Relaxed structures: GeSb4Te7

In GeSb4Te7, one Sb atom in 16 (site 1 of 2) was replaced by Pb or Bi. All runs used one cell of 48 atoms, in which the atoms and the lattice relaxed.

Pb substituting for Sb (site 1 of 2) in GeSb4Te7 (P-3m1), 1 in 16, relaxed in r2SCAN+rVV10 (VASP):
{"group": "P3m1", "cell": {"a": 8.538, "c": 24.063}, "sites": [["Ge", "1c", "2/3", "1/3", 0.4997], ["Ge", "3d", 0.1667, 0.3334, 0.4999], ["Pb", "1a", 0, 0, 0.9185], ["Sb", "1a", 0, 0, 0.6533], ["Sb", "1b", "1/3", "2/3", 0.0834], ["Sb", "1b", "1/3", "2/3", 0.3463], ["Sb", "3d", 0.3331, 0.1666, 0.0828], ["Sb", "3d", 0.3334, 0.1667, 0.3465], ["Sb", "3d", 0.5002, 0.0005, 0.6533], ["Sb", "3d", 0.5021, 0.0041, 0.9157], ["Te", "1a", 0, 0, 0.1539], ["Te", "1a", 0, 0, 0.4304], ["Te", "1b", "1/3", "2/3", 0.5691], ["Te", "1b", "1/3", "2/3", 0.8456], ["Te", "1c", "2/3", "1/3", 0.2759], ["Te", "1c", "2/3", "1/3", 0.7233], ["Te", "1c", "2/3", "1/3", 0.9997], ["Te", "3d", 0.0001, 0.5, 0.4304], ["Te", "3d", 0.1664, 0.3329, 0.7243], ["Te", "3d", 0.1666, 0.3333, 0.2757], ["Te", "3d", 0.1697, 0.3394, 0.0029], ["Te", "3d", 0.3331, 0.1666, 0.5696], ["Te", "3d", 0.3439, 0.1719, 0.8443], ["Te", "3d", 0.501, 0.002, 0.155]]}

Pb substituting for Sb (site 1 of 2) in GeSb4Te7 (P-3m1), 1 in 16, relaxed in rev-vdW-DF2 (VASP):
{"group": "P3m1", "cell": {"a": 8.593, "c": 23.702}, "sites": [["Ge", "1c", "2/3", "1/3", 0.4993], ["Ge", "3d", 0.1667, 0.3334, 0.5], ["Pb", "1a", 0, 0, 0.9171], ["Sb", "1a", 0, 0, 0.6561], ["Sb", "1b", "1/3", "2/3", 0.0849], ["Sb", "1b", "1/3", "2/3", 0.3432], ["Sb", "3d", 0.3331, 0.1666, 0.0843], ["Sb", "3d", 0.3334, 0.1667, 0.3435], ["Sb", "3d", 0.5002, 0.0005, 0.6563], ["Sb", "3d", 0.5017, 0.0034, 0.9144], ["Te", "1a", 0, 0, 0.1575], ["Te", "1a", 0, 0, 0.4288], ["Te", "1b", "1/3", "2/3", 0.5706], ["Te", "1b", "1/3", "2/3", 0.8424], ["Te", "1c", "2/3", "1/3", 0.271], ["Te", "1c", "2/3", "1/3", 0.7281], ["Te", "1c", "2/3", "1/3", 0.9999], ["Te", "3d", 0, 0.5, 0.4288], ["Te", "3d", 0.1664, 0.3329, 0.7292], ["Te", "3d", 0.1667, 0.3334, 0.2706], ["Te", "3d", 0.1698, 0.3397, 0.0028], ["Te", "3d", 0.333, 0.1665, 0.571], ["Te", "3d", 0.3424, 0.1712, 0.8411], ["Te", "3d", 0.5009, 0.0019, 0.1584]]}

Bi substituting for Sb (site 1 of 2) in GeSb4Te7 (P-3m1), 1 in 16, relaxed in r2SCAN+rVV10 (VASP):
{"group": "P3m1", "cell": {"a": 8.558, "c": 24.178}, "sites": [["Bi", "1a", 0, 0, 0.9194], ["Ge", "1c", "2/3", "1/3", 0.5005], ["Ge", "3d", 0.167, 0.3339, 0.4996], ["Sb", "1a", 0, 0, 0.6523], ["Sb", "1b", "1/3", "2/3", 0.0858], ["Sb", "1b", "1/3", "2/3", 0.348], ["Sb", "3d", 0.3327, 0.1664, 0.0817], ["Sb", "3d", 0.333, 0.1665, 0.3478], ["Sb", "3d", 0.5, 0.0001, 0.6516], ["Sb", "3d", 0.5009, 0.0018, 0.9173], ["Te", "1a", 0, 0, 0.1525], ["Te", "1a", 0, 0, 0.4307], ["Te", "1b", "1/3", "2/3", 0.5687], ["Te", "1b", "1/3", "2/3", 0.847], ["Te", "1c", "2/3", "1/3", 0.2777], ["Te", "1c", "2/3", "1/3", 0.7213], ["Te", "1c", "2/3", "1/3", 0.9998], ["Te", "3d", 0.1667, 0.3333, 0.7223], ["Te", "3d", 0.1667, 0.3334, 0.2776], ["Te", "3d", 0.1685, 0.3371, 0.0013], ["Te", "3d", 0.3333, 0.1666, 0.5691], ["Te", "3d", 0.3405, 0.1702, 0.8462], ["Te", "3d", 0.5, 0, 0.4306], ["Te", "3d", 0.501, 0.0021, 0.1536]]}

Bi substituting for Sb (site 1 of 2) in GeSb4Te7 (P-3m1), 1 in 16, relaxed in rev-vdW-DF2 (VASP):
{"group": "P3m1", "cell": {"a": 8.619, "c": 23.696}, "sites": [["Bi", "1a", 0, 0, 0.9171], ["Ge", "1c", "2/3", "1/3", 0.5001], ["Ge", "3d", 0.1668, 0.3336, 0.4997], ["Sb", "1a", 0, 0, 0.6557], ["Sb", "1b", "1/3", "2/3", 0.0869], ["Sb", "1b", "1/3", "2/3", 0.3444], ["Sb", "3d", 0.0001, 0.5001, 0.655], ["Sb", "3d", 0.333, 0.1665, 0.0838], ["Sb", "3d", 0.3331, 0.1665, 0.3444], ["Sb", "3d", 0.5006, 0.0013, 0.9158], ["Te", "1a", 0, 0, 0.1568], ["Te", "1a", 0, 0, 0.4289], ["Te", "1b", "1/3", "2/3", 0.5705], ["Te", "1b", "1/3", "2/3", 0.8432], ["Te", "1c", "2/3", "1/3", 0], ["Te", "1c", "2/3", "1/3", 0.2721], ["Te", "1c", "2/3", "1/3", 0.7269], ["Te", "3d", 0.1667, 0.3333, 0.2718], ["Te", "3d", 0.1667, 0.3334, 0.728], ["Te", "3d", 0.1686, 0.3371, 0.0013], ["Te", "3d", 0.3332, 0.1666, 0.5708], ["Te", "3d", 0.3399, 0.1699, 0.8423], ["Te", "3d", 0.5, 0, 0.4288], ["Te", "3d", 0.5008, 0.0017, 0.1576]]}
